Orthorhombic K2Ru4As3P from first principles

This crystal was built from CsRu2As2 (I4/mmm) by replacing 25% of the As by P in an ordered pattern, then replacing Cs by K.

Method
Our DFT code relaxed the cell in r2SCAN, with our DFT code's soft PAW datasets, plane waves to 500 eV, Gaussian smearing of 0.1 eV. A copy was also relaxed with the hybrid HSE06 (our DFT code) and PBEsol (our DFT code).

Computing times, on virtual CPUs of a shared AMD EPYC server
Method | k-points | One run
r2SCAN (our DFT code) | 6×6×6 | 2.5 min on 1 CPU
PBEsol (our DFT code) | 6×6×6 | 74 s on 1 CPU
LAK (VASP) | 6×6×6 | not given
HSE06 (our DFT code) | 6×6×6 | 3.3 min on 8 CPUs
One run is the wall time to compute the 10-atom cell from scratch, at fixed geometry with those k-points, plus any analysis of its bands, orbitals and charges, which differs between methods.

r2SCAN: This metal's shear constants change too much with the k-mesh or smearing to give. The formation energy's elemental references include orthorhombic P. HSE06 tends to make a metal's bands too wide and its moments too large, so a GGA is often nearer to measurement. The density of states is a broadened average over interpolated bands, and can be 20% or more from the value at the Fermi level itself.

Structure
The crystal is orthorhombic (Amm2). Its primitive cell in POSCAR format:
K2Ru4As3P
1.0
-4.0797 4.0797 0
-4.0777 -4.0777 0
2.0389 2.0389 6.3898
P As Ru K
1 3 4 2
Direct
0 0.3342 0.6685
0.5 0.8523 0.7046
0.5 0.1524 0.3047
0 0.6514 0.3028
0.7521 0.501 0.5057
0.2479 0.0048 0.5057
0.7521 0.0048 0.5057
0.2479 0.501 0.5057
0 0.999 0.9979
0.5 0.4993 0.9985

Stability
At 0 K, PBEsol finds no imaginary vibration at the zone centre.

Properties
Property | r2SCAN | HSE06 | PBEsol
Formation energy (eV/atom) | −0.558 | −0.566 | −0.430
Volume per atom (Å³) | 21.26 | 21.35 | 20.45
Bulk modulus (GPa) | 41 | n/a | 43
Density of states at E_F (states/eV per atom) | 0.49 | 0.37 | 0.54
Highest phonon at Γ (cm⁻¹) | n/a | n/a | 388

It has no band gap in r2SCAN, and the states at the Fermi level are mainly Ru d. It has none in HSE06 either.